Crystal record: NbFeNi (Pma2)

This crystal was modelled from NbCo2 (Fd-3m) by replacing Co by Cu, then making a 2 + 2 superlattice of Cu and Ni (110) planes, then replacing Cu by Fe.

Method
Structure relaxed by r2SCAN in our DFT code. Also run on that structure: the hybrid HSE06 (our DFT code). Relaxed separately: PBEsol (our DFT code).

Computing times, on virtual CPUs of a shared AMD EPYC server
Method | k-points | One run
r2SCAN (our DFT code) | 6×6×5 | 2.9 min on 4 CPUs
r2SCAN (VASP) | 6×6×5 | not given
PBEsol (our DFT code) | 6×6×5 | 91 s on 2 CPUs
HSE06 (our DFT code) | 6×6×5 | 5.3 min on 12 CPUs
HISS (our DFT code) | 6×6×5 | 4.2 min on 12 CPUs
One run is the wall time to compute the 12-atom cell from scratch, at fixed geometry with those k-points, plus any analysis of its bands, orbitals and charges, which differs between methods.

r2SCAN tends to overstate a metal's moments. HSE06 tends to make a metal's bands too wide and its moments too large, so a GGA is often nearer to measurement. The density of states is a broadened average over interpolated bands, and can be 20% or more from the value at the Fermi level itself. Bulk NbFeNi was computed with parallel spins. At its relaxed geometry under PBEsol, the lower of two antiparallel starts ends within 15 meV per magnetic atom, so the true order is left open. That test may not hold for r2SCAN, which finds much larger moments.

Structure
The crystal is orthorhombic, Pma2 (No. 28), with a = 4.842 Å, b = 6.818 Å, c = 4.827 Å. Its sites are Ni 2c (1/4, 0.247, 0.244), 2b (0, 1/2, 0.507); Fe 2c (1/4, 0.252, 0.739), 2a (0, 0, 0.991); Nb 2c (1/4, 0.618, 0.019), 2c (3/4, 0.131, 0.501).

Stability
At 0 K, PBEsol finds no imaginary vibration at the zone centre.

Properties
Property | r2SCAN | HSE06 | PBEsol
Formation energy (eV/atom) | −0.082 | n/a | −0.198
Spin moment per atom (μB) | 1.00 | 1.39 | 0.26
Volume per atom (Å³) | 13.28 | n/a | 12.49
Bulk modulus (GPa) | n/a | n/a | 230
Density of states within 0.4 eV of E_F (states/eV per atom) | 1.12 | 0.62 | 1.34

It has no band gap in r2SCAN, and the states at the Fermi level are mainly Nb d, Fe d and Ni d. It has none in HSE06 or HISS either.